Trigonal GeGa3SbSe7 from first principles

This crystal was derived from GeBi3SbTe7 (P3m1; itself made from GeBi4Te7 by substitution) by replacing Te by Se, then replacing Bi by Ga.

The geometry is from rVV10 (our DFT code, 420 eV cutoff) under symmetry constraints. Single-point runs followed with r2SCAN (VASP).

Computing times, on virtual CPUs of a shared Intel Xeon (Granite Rapids) server
Method | k-points | One run
rVV10 (our DFT code) | 9×9×2 | 2.9 min on 1 CPU
r2SCAN (VASP) | 9×9×2 | not given
One run is the wall time to compute the 12-atom cell from scratch, at fixed geometry with those k-points, plus any analysis of its bands, orbitals and charges, which differs between methods.

A machine-learned potential finds that this structure, once disturbed, distorts and gains at least 22 meV per atom. The density of states is a broadened average over interpolated bands, and can be 20% or more from the value at the Fermi level itself. The geometry comes from the rVV10 functional, which tends to make lattice constants too large, by up to about 3%.

The crystal is trigonal (P3m1). Its primitive cell in POSCAR format:
GeGa3SbSe7
1.0
3.9056 0 0
-1.9528 3.3823 0
0 0 21.8944
Ge Sb Se Ga
1 1 7 3
Direct
0 0 0.0017
0.3333 0.6667 0.5807
0.6667 0.3333 0.9255
0 0 0.4895
0 0 0.7864
0 0 0.2169
0.3333 0.6667 0.0771
0.3333 0.6667 0.3527
0.6667 0.3333 0.6564
0.3333 0.6667 0.8428
0.6667 0.3333 0.4091
0.6667 0.3333 0.1613

At 0 K, rVV10 finds it unstable, with imaginary vibration at the zone centre (down to 79i cm⁻¹).

Property | Method and value
Formation energy (eV/atom) | rVV10 gives −0.335
Volume per atom (Å³) | rVV10 gives 24.10
Density of states within 0.4 eV of E_F (states/eV per atom) | rVV10 gives 0.20, r2SCAN gives 0.15
Highest phonon at Γ (cm⁻¹) | rVV10 gives 216

It has no band gap in rVV10, and the states at the Fermi level are mainly Se p.